Crystal record: Ta3NbMn2In2 (I4/mmm)

This crystal was derived from Nb2MnIn (P4/mmm) by replacing 75% of the Nb by Ta in an ordered pattern.

r2SCAN: meta-GGA DFT (VASP), gave the structure
PBEsol: plane-wave DFT (GPAW), relaxed for itself
MACE-MPA-0: machine-learned potential, relaxed for itself

Computing times, on virtual CPUs of a shared AMD EPYC server
Method | k-points | One run
r2SCAN (VASP) | 6×6×6 | not given
PBEsol (GPAW) | 6×6×6 | 6.5 min on 8 CPUs
MACE-MPA-0 | n/a | under 1 s on 1 CPU
One run is the wall time to compute the 16-atom cell from scratch, at fixed geometry with those k-points, plus any analysis of its bands, orbitals and charges, which differs between methods.

The properties listed below are for a state with no moment on Mn. The formation energy's elemental references include antiferromagnetic fcc Mn. The density of states is a broadened average over interpolated bands, and can be 20% or more from the value at the Fermi level itself. The k-mesh alone can make changes of about 3% in the density of states, so its trend here is hardly resolved.

Tetragonal, I4/mmm (No. 139), with a = 5.902 Å, c = 15.589 Å
Mn 8f (1/4, 1/4, 1/4)
Ta 4e (0, 0, 0.1494), 8g (0, 1/2, 0.1504)
Nb 4e (0, 0, 0.3516)
In 8h (0.249, 0.249, 0)

At 0 K, MACE-MPA-0 finds no imaginary vibration in a supercell of 64 atoms. In r2SCAN it is unstable against its elements.

Method | Formation energy (eV/atom) | Volume per atom (Å³) | Bulk modulus (GPa) | Density of states within 0.4 eV of E_F (states/eV per atom)
r2SCAN | 0.084 | 16.97 | n/a | 0.64
PBEsol | −0.015 | 16.60 | n/a | 0.72
MACE-MPA-0 | 0.028 | 16.97 | 124 | n/a

It has no band gap in r2SCAN, and the states at the Fermi level are mainly Ta d and Mn d.